Relaxed structures: Ta7NbC8

The amount of Cl in Ta7NbC8 was varied, by putting it in place of one C atom (site 1 of 4) in cells of 48 and 16 atoms. In each cell the atoms and the lattice relaxed.

Ta7NbC8 (R-3m), relaxed in PBEsol:
{"group": "R-3m", "cell": {"a": 3.141, "c": 61.532}, "sites": [["C", "6c", 0, 0, 0.0624], ["C", "6c", 0, 0, 0.1878], ["C", "6c", 0, 0, 0.3125], ["C", "6c", 0, 0, 0.4375], ["Nb", "3b", 0, 0, 0.5], ["Ta", "3a", 0, 0, 0], ["Ta", "6c", 0, 0, 0.125], ["Ta", "6c", 0, 0, 0.2501], ["Ta", "6c", 0, 0, 0.375]]}

Ta7NbC8 (R-3m), relaxed in HSE06:
{"group": "R-3m", "cell": {"a": 3.147, "c": 61.647}, "sites": [["C", "6c", 0, 0, 0.0625], ["C", "6c", 0, 0, 0.1878], ["C", "6c", 0, 0, 0.3125], ["C", "6c", 0, 0, 0.4375], ["Nb", "3b", 0, 0, 0.5], ["Ta", "3a", 0, 0, 0], ["Ta", "6c", 0, 0, 0.1251], ["Ta", "6c", 0, 0, 0.2501], ["Ta", "6c", 0, 0, 0.375]]}

Ta7NbC8 (R-3m), relaxed in HISS:
{"group": "R-3m", "cell": {"a": 3.137, "c": 61.438}, "sites": [["C", "6c", 0, 0, 0.0625], ["C", "6c", 0, 0, 0.1878], ["C", "6c", 0, 0, 0.3125], ["C", "6c", 0, 0, 0.4375], ["Nb", "3b", 0, 0, 0.5], ["Ta", "3a", 0, 0, 0], ["Ta", "6c", 0, 0, 0.1251], ["Ta", "6c", 0, 0, 0.2501], ["Ta", "6c", 0, 0, 0.375]]}

Cl substituting for C (site 1 of 4) in Ta7NbC8 (R-3m), 4.17% Cl, relaxed in r2SCAN:
48
Lattice="-0.0003 5.5208 -0.0007 4.7807 2.7601 -0.0015 -1.5888 -0.9173 -20.7612" pbc="T T T"
Ta -0.016 1.853 -20.716
Ta 1.623 4.618 -20.714
Ta 3.19 7.341 -20.717
C 1.597 2.764 -19.439
C 0.005 5.522 -19.439
C 3.192 5.524 -19.424
Ta 0.006 3.684 -18.15
Ta 1.596 0.925 -18.143
Ta 3.192 3.68 -18.144
C 0.004 1.842 -16.874
C 3.191 1.843 -16.875
C 1.597 4.603 -16.875
Ta 0.003 0.003 -15.606
Ta 1.598 2.761 -15.607
Ta 3.191 5.523 -15.604
C 0.002 3.682 -14.325
C 3.19 3.684 -14.311
C 1.597 6.441 -14.311
Ta 0.003 1.867 -13.023
Ta 1.572 4.588 -13.027
Ta 3.211 7.351 -13.024
C 1.596 2.763 -11.773
C 0.003 5.521 -11.773
C 3.188 5.521 -11.777
Nb 3.187 3.683 -10.548
Nb 1.595 6.44 -10.548
Nb 0.001 3.681 -10.325
C 0 1.921 -9.113
C 1.527 4.562 -9.114
C 3.256 7.32 -9.115
Ta 0 0.286 -7.947
Ta 1.841 2.617 -7.948
Ta 2.938 5.377 -7.946
C 1.595 0.921 -6.484
Cl 0.001 3.681 -6.469
C 3.188 3.681 -6.485
Ta 0.003 1.554 -5.024
Ta 2.94 1.986 -5.025
Ta 1.847 4.747 -5.027
C 1.531 2.8 -3.827
C 0.003 5.446 -3.827
C 3.252 5.558 -3.828
Ta 0 3.681 -2.634
Ta 1.595 0.921 -2.436
Ta 3.188 3.681 -2.436
C 0 1.842 -1.23
C 1.595 4.602 -1.227
C 3.188 7.36 -1.231

Cl substituting for C (site 1 of 4) in Ta7NbC8 (R-3m), 4.17% Cl, relaxed in PBEsol:
48
Lattice="-0.0004 5.4893 -0.0007 4.7533 2.7443 -0.0014 -1.58 -0.9122 -20.639" pbc="T T T"
Ta -0.009 1.838 -20.592
Ta 1.604 4.586 -20.591
Ta 3.171 7.307 -20.593
C 1.587 2.748 -19.325
C 0.004 5.49 -19.325
C 3.174 5.492 -19.313
Ta 1.585 0.92 -18.039
Ta 0.007 3.664 -18.042
Ta 3.174 3.657 -18.04
C 0.003 1.833 -16.773
C 1.588 4.576 -16.773
C 3.173 7.32 -16.774
Ta 0.002 0.005 -15.508
Ta 1.59 2.744 -15.508
Ta 3.169 5.489 -15.507
C 0.002 3.661 -14.232
C 3.172 3.662 -14.222
C 1.588 6.405 -14.222
Ta 0.004 1.847 -12.946
Ta 1.572 4.567 -12.949
Ta 3.185 7.314 -12.947
C 1.586 2.747 -11.693
C 0.003 5.49 -11.693
C 3.171 5.49 -11.697
Nb 3.17 3.661 -10.462
Nb 1.586 6.404 -10.462
Nb 0.001 3.661 -10.294
C -0.001 1.909 -9.068
C 1.52 4.537 -9.07
C 3.237 7.279 -9.07
Ta 0 0.269 -7.899
Ta 1.817 2.61 -7.899
Ta 2.936 5.355 -7.897
C 3.17 3.66 -6.45
C 1.586 0.916 -6.45
Cl 0.001 3.66 -6.435
Ta 0.003 1.56 -5.002
Ta 2.937 1.967 -5.003
Ta 1.822 4.711 -5.005
C 1.522 2.784 -3.806
C 0.003 5.415 -3.806
C 3.233 5.526 -3.806
Ta 0 3.66 -2.594
Ta 1.586 0.915 -2.443
Ta 3.17 3.66 -2.444
C 0 1.831 -1.226
C 1.585 4.575 -1.224
C 3.17 7.318 -1.227

Cl substituting for C (site 1 of 4) in Ta7NbC8 (R-3m), 4.17% Cl, relaxed in HSE06:
48
Lattice="0.0002 5.5016 -0.0009 4.7648 2.751 -0.0017 -1.5827 -0.9138 -20.6829" pbc="T T T"
Ta -0.013 1.847 -20.641
Ta 1.619 4.602 -20.637
Ta 3.181 7.318 -20.643
C 1.593 2.755 -19.368
C 0.006 5.503 -19.368
C 3.183 5.505 -19.349
Ta 1.59 0.923 -18.072
Ta 0.006 3.671 -18.081
Ta 3.183 3.667 -18.072
C 0.005 1.836 -16.807
C 3.181 1.837 -16.808
C 1.593 4.587 -16.808
Ta 0.003 0.004 -15.545
Ta 1.593 2.752 -15.546
Ta 3.182 5.505 -15.541
C 0.002 3.669 -14.265
C 3.18 3.671 -14.249
C 1.593 6.419 -14.249
Ta 0.004 1.858 -12.964
Ta 1.567 4.572 -12.97
Ta 3.2 7.327 -12.966
C 1.589 2.755 -11.717
C 0.004 5.5 -11.717
C 3.179 5.503 -11.723
Nb 3.177 3.67 -10.5
Nb 1.59 6.418 -10.5
Nb 0.002 3.669 -10.289
C -0.001 1.912 -9.084
C 1.524 4.548 -9.086
C 3.244 7.296 -9.086
Ta 0 0.28 -7.92
Ta 1.83 2.611 -7.92
Ta 2.934 5.362 -7.919
C 1.59 0.918 -6.466
C 3.178 3.669 -6.467
Cl 0.002 3.669 -6.45
Ta 0.004 1.555 -5.014
Ta 2.937 1.977 -5.014
Ta 1.837 4.728 -5.017
C 1.529 2.79 -3.82
C 0.004 5.431 -3.82
C 3.24 5.538 -3.82
Ta 0.001 3.668 -2.624
Ta 3.178 3.671 -2.436
Ta 1.592 6.418 -2.436
C 0 1.838 -1.228
C 1.589 4.585 -1.224
C 3.18 7.334 -1.23

Cl substituting for C (site 1 of 4) in Ta7NbC8 (R-3m), 4.17% Cl, relaxed in HISS:
48
Lattice="0.0003 5.486 -0.0009 4.7516 2.7433 -0.0019 -1.5777 -0.9109 -20.6246" pbc="T T T"
Ta -0.016 1.843 -20.588
Ta 1.62 4.592 -20.582
Ta 3.172 7.294 -20.59
C 1.59 2.748 -19.315
C 0.007 5.489 -19.315
C 3.175 5.49 -19.294
Ta 1.589 0.92 -18.017
Ta 0.003 3.659 -18.031
Ta 3.175 3.66 -18.018
C 0.006 1.831 -16.761
C 3.172 1.833 -16.761
C 1.589 4.575 -16.761
Ta 0.003 0.002 -15.505
Ta 1.587 2.744 -15.506
Ta 3.177 5.492 -15.499
C 0.003 3.659 -14.227
C 3.171 3.661 -14.21
C 1.588 6.402 -14.21
Ta 0.004 1.856 -12.922
Ta 1.561 4.558 -12.931
Ta 3.194 7.305 -12.924
C 1.583 2.747 -11.686
C 0.004 5.483 -11.686
C 3.172 5.489 -11.693
Nb 3.166 3.662 -10.474
Nb 1.587 6.397 -10.474
Nb 0.002 3.659 -10.258
C -0.001 1.906 -9.056
C 1.52 4.535 -9.057
C 3.235 7.276 -9.058
Ta 0 0.279 -7.896
Ta 1.826 2.604 -7.897
Ta 2.925 5.346 -7.894
C 1.585 0.915 -6.447
Cl 0.002 3.658 -6.431
C 3.169 3.658 -6.448
Ta 0.004 1.55 -5
Ta 2.928 1.971 -5.001
Ta 1.832 4.715 -5.004
C 1.527 2.781 -3.809
C 0.005 5.417 -3.809
C 3.23 5.522 -3.81
Ta 0.001 3.658 -2.619
Ta 3.17 3.662 -2.425
Ta 1.589 6.4 -2.425
C 0 1.834 -1.225
C 1.584 4.572 -1.22
C 3.173 7.313 -1.227

Cl substituting for C (site 1 of 4) in Ta7NbC8 (R-3m), 12.5% Cl, relaxed in r2SCAN:
16
Lattice="3.1534 0 0 -1.5767 -2.731 0 0 1.8206 -22.3582" pbc="T T T"
Ta -0.012 1.71 -22.019
C -0.012 -0.11 -20.753
Ta 1.565 0.8 -19.474
C 1.565 -1.021 -18.18
Ta -0.012 -0.11 -16.883
C 1.565 0.8 -15.591
Ta 1.565 -1.021 -14.33
C -0.012 -0.11 -13.037
Nb 1.565 0.8 -11.7
C 1.565 -1.021 -10.36
Ta -0.012 -0.11 -9.25
Cl -0.012 -0.11 -6.681
Ta 1.565 -1.021 -4.756
C -0.012 -0.11 -3.584
Ta -0.012 -1.931 -2.262
C 1.565 -1.021 -0.981

Cl substituting for C (site 1 of 4) in Ta7NbC8 (R-3m), 12.5% Cl, relaxed in PBEsol:
16
Lattice="3.1359 0 0 -1.568 -2.7158 0 0 1.8106 -22.2021" pbc="T T T"
Ta -0.012 1.701 -21.871
C -0.012 -0.11 -20.612
Ta 1.556 0.796 -19.338
C 1.556 -1.015 -18.05
Ta -0.012 -0.11 -16.76
C 1.556 0.796 -15.474
Ta 1.556 -1.015 -14.218
C -0.012 -0.11 -12.927
Nb 1.556 0.796 -11.606
C 1.556 -1.015 -10.28
Ta -0.012 -0.11 -9.171
Cl -0.012 -0.11 -6.648
Ta 1.556 -1.015 -4.739
C -0.012 -0.11 -3.574
Ta -0.012 -1.92 -2.263
C 1.556 -1.015 -0.983

Cl substituting for C (site 1 of 4) in Ta7NbC8 (R-3m), 12.5% Cl, relaxed in HSE06:
16
Lattice="3.1417 0 0 -1.5708 -2.7208 0 0 1.8138 -22.2942" pbc="T T T"
Ta -0.012 1.704 -21.96
C -0.012 -0.11 -20.694
Ta 1.559 0.797 -19.416
C 1.559 -1.017 -18.125
Ta -0.012 -0.11 -16.828
C 1.559 0.797 -15.543
Ta 1.559 -1.017 -14.282
C -0.012 -0.11 -12.992
Nb 1.559 0.797 -11.664
C 1.559 -1.017 -10.343
Ta -0.012 -0.11 -9.229
Cl -0.012 -0.11 -6.659
Ta 1.559 -1.017 -4.747
C -0.012 -0.11 -3.576
Ta -0.012 -1.924 -2.26
C 1.559 -1.017 -0.976

Cl substituting for C (site 1 of 4) in Ta7NbC8 (R-3m), 12.5% Cl, relaxed in HISS:
16
Lattice="3.1307 0 0 -1.5654 -2.7113 0 0 1.8075 -22.2485" pbc="T T T"
Ta -0.012 1.698 -21.921
C -0.012 -0.109 -20.648
Ta 1.554 0.794 -19.372
C 1.554 -1.013 -18.091
Ta -0.012 -0.109 -16.795
C 1.554 0.794 -15.514
Ta 1.554 -1.013 -14.26
C -0.012 -0.109 -12.972
Nb 1.554 0.794 -11.644
C 1.554 -1.013 -10.333
Ta -0.012 -0.109 -9.213
Cl -0.012 -0.109 -6.631
Ta 1.554 -1.013 -4.742
C -0.012 -0.109 -3.563
Ta -0.012 -1.917 -2.239
C 1.554 -1.013 -0.971
